Relaxed structures: MgSn2O3

One point defect at a time was put into MgSn2O3: Mg vacancy; Sn vacancy; Mg interstitial. The perfect cell has 24 atoms. Its lattice was held, and the atoms relaxed.

MgSn2O3 (Pmmn), relaxed in r2SCAN+D3(BJ):
{"group": "Pmmn", "origin": 2, "cell": {"a": 3.782, "b": 11.374, "c": 4.759}, "sites": [["Mg", "2a", 0.25, 0.25, 0.8717], ["O", "2b", 0.25, 0.75, 0.0055], ["O", "4e", 0.25, 0.0809, 0.9958], ["Sn", "4e", 0.25, 0.5835, 0.7688]]}

MgSn2O3 (Pmmn), relaxed in rVV10:
{"group": "Pmmn", "origin": 2, "cell": {"a": 3.844, "b": 11.798, "c": 4.883}, "sites": [["Mg", "2a", 0.25, 0.25, 0.9061], ["O", "2b", 0.25, 0.75, 0.9811], ["O", "4e", 0.25, 0.0823, 0.9966], ["Sn", "4e", 0.25, 0.5793, 0.7625]]}

A neutral Mg vacancy in MgSn2O3 (Pmmn), 24-atom cell, relaxed in r2SCAN+D3(BJ):
{"group": "Amm2", "cell": {"a": 11.374, "b": 7.564, "c": 9.519}, "sites": [["Mg", "2a", 0, 0, 0.5243], ["Mg", "4e", 0.5, 0.2492, 0.9843], ["O", "2b", 0.5, 0, 0.4128], ["O", "2b", 0.5, 0, 0.9163], ["O", "4c", 0.1681, 0, 0.5116], ["O", "4c", 0.1705, 0, 0.0163], ["O", "4d", 0, 0.2273, 0.6182], ["O", "8f", 0.3296, 0.2475, 0.4839], ["Sn", "4c", 0.3041, 0, 0.8657], ["Sn", "4c", 0.3064, 0, 0.3683], ["Sn", "8f", 0.1806, 0.2373, 0.1321]]}

A neutral Mg vacancy in MgSn2O3 (Pmmn), 24-atom cell, relaxed in rVV10:
{"group": "Amm2", "cell": {"a": 11.798, "b": 7.688, "c": 9.765}, "sites": [["Mg", "2a", 0, 0, 0.53], ["Mg", "4e", 0.5, 0.2487, 0.4765], ["O", "2b", 0.5, 0, 0.4013], ["O", "2b", 0.5, 0, 0.9141], ["O", "4c", 0.1646, 0, 0.5103], ["O", "4c", 0.1714, 0, 0.015], ["O", "4d", 0, 0.2262, 0.6239], ["O", "8f", 0.3326, 0.2447, 0.4857], ["Sn", "4c", 0.3048, 0, 0.371], ["Sn", "4c", 0.3059, 0, 0.8678], ["Sn", "8f", 0.1787, 0.2368, 0.1323]]}

A neutral Sn vacancy in MgSn2O3 (Pmmn), 24-atom cell, relaxed in r2SCAN+D3(BJ):
23
Lattice="-3.7822 0 -4.7594 3.7822 0 -4.7594 0 -11.3743 0" pbc="T T T"
Sn -0.005 -8.064 -8.357
O 0.002 -6.038 -8.393
Sn -0.063 -3.267 -8.056
Sn -1.891 -9.163 -6.215
Sn 1.891 -9.112 -6.24
O -1.891 -11.196 -6.107
O 1.891 -11.124 -6.131
Sn -1.891 -2.241 -5.762
Mg 0.092 -0.064 -5.44
O 0.002 -9.471 -5.14
O -1.891 -7.7 -4.699
O 1.891 -7.679 -4.693
O -1.891 -3.897 -4.526
O -3.476 -1.67 -4.53
O -0.306 -1.67 -4.53
Mg -1.891 -5.758 -4.24
Mg 1.891 -5.719 -4.233
O 1.891 -3.813 -4.212
Sn 0.005 -8.064 -3.598
O -0.002 -6.038 -3.634
Sn 0.063 -3.267 -3.297
Mg -0.092 -0.064 -0.681
O -0.002 -9.471 -0.381

A neutral Sn vacancy in MgSn2O3 (Pmmn), 24-atom cell, relaxed in rVV10:
23
Lattice="-3.8439 0 -4.8827 3.8439 0 -4.8827 0 -11.7976 0" pbc="T T T"
O 0.004 -6.182 -8.665
Sn 0.014 -8.296 -8.547
Sn -0.084 -3.442 -8.384
Sn -1.922 -9.548 -6.323
Sn 1.922 -9.481 -6.329
O -1.922 -11.687 -6.205
O 1.922 -11.542 -6.129
Sn -1.922 -2.298 -5.963
Mg 0.087 -0.046 -5.46
O -0.036 -9.843 -5.189
O -1.922 -7.933 -4.81
O 1.922 -7.949 -4.781
O -1.922 -4.032 -4.655
O -3.554 -1.778 -4.728
O -0.289 -1.778 -4.728
O 1.922 -4.011 -4.475
Mg -1.922 -5.951 -4.421
Mg 1.922 -5.948 -4.404
O -0.004 -6.182 -3.782
Sn -0.014 -8.296 -3.664
Sn 0.084 -3.442 -3.501
Mg -0.087 -0.046 -0.577
O 0.036 -9.843 -0.306

A neutral Mg interstitial in MgSn2O3 (Pmmn), 24-atom cell, relaxed in r2SCAN+D3(BJ):
25
Lattice="-3.7822 0 -4.7594 3.7822 0 -4.7594 0 -11.3743 0" pbc="T T T"
O -0.196 -5.744 -9.044
Sn -0.191 -7.775 -8.267
Sn 0.316 -4.292 -7.573
Sn 1.882 -1.422 -6.688
Sn 1.592 -9.39 -5.913
Sn -2.044 -9.262 -5.925
Sn -1.731 -2.062 -5.475
Mg 1.811 -5.794 -5.199
Mg -2.126 -5.636 -5.178
O 1.542 -11.355 -5.035
O 3.666 -9.464 -4.81
O -0.315 -9.492 -4.652
O -2.092 -7.546 -4.717
O -0.128 -5.667 -4.69
Mg 3.532 -0.027 -4.682
O 1.708 -7.705 -4.634
O -2.25 -3.764 -4.483
O -0.128 -2.144 -4.191
O -2.224 -0.564 -4.09
Mg -0.097 -11.371 -3.858
Sn -0.206 -7.57 -3.561
Mg -0.488 -4.132 -3.471
Sn 1.904 -2.619 -3.503
O -1.704 -5.091 -2.208
O -0.143 -0.383 -1.911

A neutral Mg interstitial in MgSn2O3 (Pmmn), 24-atom cell, relaxed in rVV10:
25
Lattice="-3.8439 0 -4.8827 3.8439 0 -4.8827 0 -11.7976 0" pbc="T T T"
O -0.208 -5.967 -9.254
Sn -0.17 -8.082 -8.531
Sn 0.3 -4.483 -7.73
Sn 1.907 -1.452 -6.878
Sn -2.067 -9.584 -6.132
Sn 1.594 -9.784 -6.049
Sn -1.766 -2.187 -5.583
Mg 1.847 -6.039 -5.327
Mg -2.153 -5.826 -5.251
O 1.607 -11.784 -5.066
O -2.101 -7.781 -4.965
Mg 3.636 -11.771 -4.883
O -0.368 -9.895 -4.786
O 1.726 -7.993 -4.785
O -0.102 -5.835 -4.772
O -2.275 -3.941 -4.555
O -0.153 -2.257 -4.214
O -2.281 -0.607 -4.217
Mg -0.118 -11.787 -3.976
Sn -0.229 -7.862 -3.685
Sn 1.923 -2.678 -3.615
Mg -0.497 -4.307 -3.518
O -1.715 -5.258 -2.208
O -0.183 -0.316 -2.008
O -0.076 -9.814 -0.096
